Crystal record: Pb2Zn2SeTe3 (Pmmm)

Pb2Zn2SeTe3 was derived from Pb2Sn2SeTe3 (Pmmm; itself made from PbSnTe2 by substitution) by replacing Sn by Zn.

Method
The DFT code relaxed the cell in r2SCAN, with the DFT code's soft PAW datasets, plane waves to 500 eV, Gaussian smearing of 0.1 eV. A copy was also relaxed with PBEsol and the machine-learned potential MACE-MPA-0.

Computing times, on virtual CPUs of a shared Intel Xeon (Granite Rapids) server
Method | k-points | One run
r2SCAN | 8×6×4 | 3.7 min on 2 CPUs
PBEsol | 8×6×4 | 3 min on 1 CPU
MACE-MPA-0 | n/a | under 1 s on 1 CPU
One run is the wall time to compute the 8-atom cell from scratch, at fixed geometry with those k-points, plus any analysis of its bands, orbitals and charges, which differs between methods.

A machine-learned potential finds that this structure, once disturbed, distorts and gains at least 134 meV per atom. The density of states is a broadened average over interpolated bands, and can be 20% or more from the value at the Fermi level itself.

Structure
The crystal is orthorhombic (Pmmm). Its primitive cell in POSCAR format:
Pb2Zn2SeTe3
1.0
4.2658 0 0
0 6.1848 0
0 0 8.5775
Se Zn Te Pb
1 2 3 2
Direct
0.5 0 0.5
0.5 0.5 0.5
0.5 0.5 0
0 0.5 0.7411
0 0.5 0.2589
0.5 0 0
0 0 0.7348
0 0 0.2652

Properties
Property | r2SCAN | PBEsol | MACE-MPA-0
Formation energy (eV/atom) | −0.298 | −0.196 | −0.249
Volume per atom (Å³) | 28.29 | 27.26 | 29.04
Density of states at E_F (states/eV per atom) | 0.25 | 0.30 | n/a

It has no band gap in r2SCAN.

Stability
At 0 K, MACE-MPA-0 finds it unstable, with imaginary vibration at the zone centre (down to 90i cm⁻¹).